Computed properties of Pb2MnVO6 (Pmm2)

Pb2MnVO6 was built from Pb2FeVO6 (Pmm2; itself made from PbTiO3 by substitution) by replacing Fe by Mn.

Method
We optimised the atoms and lattice with plane-wave PBEsol in VASP, keeping the symmetry.

Computing times, on virtual CPUs of a shared server
Method | k-points | One run
PBEsol (VASP) | 8×4×6 | 3 min on 6 CPUs
One run is the wall time to compute the 10-atom cell from scratch, at fixed geometry with those k-points, plus any analysis of its bands, orbitals and charges, which differs between methods.

A machine-learned potential finds that this structure, once disturbed, distorts and gains at least 5 meV per atom. The density of states is a broadened average over interpolated bands, and can be 20% or more from the value at the Fermi level itself. PBEsol often misses the gap of magnetic compounds like this one. The formation energy's elemental references include antiferromagnetic fcc Mn. The spins were started parallel, and another order may lie lower.

Structure
The crystal is orthorhombic (Pmm2). Its primitive cell in JSON:
{"lattice_angstrom": [[3.8191, 0.0, 0.0], [0.0, 7.6147, 0.0], [0.0, 0.0, 4.0848]], "species": ["O", "O", "O", "O", "O", "O", "V", "Mn", "Pb", "Pb"], "fractional": [[0.5, 0.7578, 0.4956], [0.0, 0.0, 0.492], [0.5, 0.0, 0.0059], [0.5, 0.2422, 0.4956], [0.0, 0.5, 0.4829], [0.5, 0.5, 0.9728], [0.5, 0.0, 0.4168], [0.5, 0.5, 0.4468], [0.0, 0.7326, 0.9055], [0.0, 0.2674, 0.9055]]}

Properties
Property | PBEsol
Formation energy (eV/atom) | −1.766
Spin moment per atom (μB) | 0.36
Volume per atom (Å³) | 11.88
Density of states at E_F (states/eV per atom) | 0.21

It has no band gap in PBEsol, and the states at the Fermi level are mainly V d and Mn d. Local-orbital PBE in the program CP2K has no result, as it didn't converge within the allowed steps. The machine-learned potential MACE-MPA-0 has no result, as it relaxes the crystal to another structure.